Relaxed structures: In3GaP4

Biaxial strain was applied to In3GaP4 in the (001) plane. Positive strain is tensile. The atoms and the rest of the lattice relaxed, so that the only stress is the imposed one.

In3GaP4 (Amm2), +0.75% biaxial strain in the (001) plane, relaxed in r2SCAN (VASP):
{"group": "Amm2", "cell": {"a": 4.125, "b": 8.255, "c": 11.507}, "sites": [["Ga", "2a", 0, 0, 0.9996], ["In", "2a", 0, 0, 0.4993], ["In", "4e", 0.5, 0.2496, 0.2501], ["P", "2b", 0.5, 0, 0.1151], ["P", "2b", 0.5, 0, 0.6247], ["P", "4d", 0, 0.2391, 0.8805]]}

In3GaP4 (Amm2), +1.5% biaxial strain in the (001) plane, relaxed in r2SCAN (VASP):
{"group": "Amm2", "cell": {"a": 4.155, "b": 8.316, "c": 11.416}, "sites": [["Ga", "2a", 0, 0, 0.9996], ["In", "2a", 0, 0, 0.4993], ["In", "4e", 0.5, 0.2497, 0.2501], ["P", "2b", 0.5, 0, 0.1153], ["P", "2b", 0.5, 0, 0.6246], ["P", "4d", 0, 0.239, 0.8805]]}

In3GaP4 (Amm2), +2.25% biaxial strain in the (001) plane, relaxed in r2SCAN (VASP):
{"group": "Amm2", "cell": {"a": 4.186, "b": 8.378, "c": 11.323}, "sites": [["Ga", "2a", 0, 0, 0.9996], ["In", "2a", 0, 0, 0.4993], ["In", "4e", 0.5, 0.2499, 0.2501], ["P", "2b", 0.5, 0, 0.1154], ["P", "2b", 0.5, 0, 0.6245], ["P", "4d", 0, 0.239, 0.8805]]}

In3GaP4 (Amm2), +2.25% biaxial strain in the (001) plane, relaxed in PBEsol (VASP):
{"group": "Amm2", "cell": {"a": 4.17, "b": 8.345, "c": 11.265}, "sites": [["Ga", "2a", 0, 0, 0], ["In", "2a", 0, 0, 0.499], ["In", "4e", 0.5, 0.2497, 0.2501], ["P", "2b", 0.5, 0, 0.1155], ["P", "2b", 0.5, 0, 0.6244], ["P", "4d", 0, 0.2389, 0.8805]]}

In3GaP4 (Amm2), +2.25% biaxial strain in the (001) plane, other dimensions held, relaxed in r2SCAN (VASP):
{"group": "Amm2", "cell": {"a": 4.186, "b": 8.378, "c": 11.597}, "sites": [["Ga", "2a", 0, 0, 0.9992], ["In", "2a", 0, 0, 0.4997], ["In", "4e", 0.5, 0.25, 0.7501], ["P", "2b", 0.5, 0, 0.1154], ["P", "2b", 0.5, 0, 0.6247], ["P", "4d", 0, 0.2394, 0.8804]]}

In3GaP4 (Amm2), +2.25% biaxial strain in the (001) plane, other dimensions held, relaxed in PBEsol (VASP):
{"group": "Amm2", "cell": {"a": 4.17, "b": 8.345, "c": 11.547}, "sites": [["Ga", "2a", 0, 0, 0.9996], ["In", "2a", 0, 0, 0.4994], ["In", "4e", 0.5, 0.2498, 0.2501], ["P", "2b", 0.5, 0, 0.1155], ["P", "2b", 0.5, 0, 0.6246], ["P", "4d", 0, 0.2393, 0.8803]]}
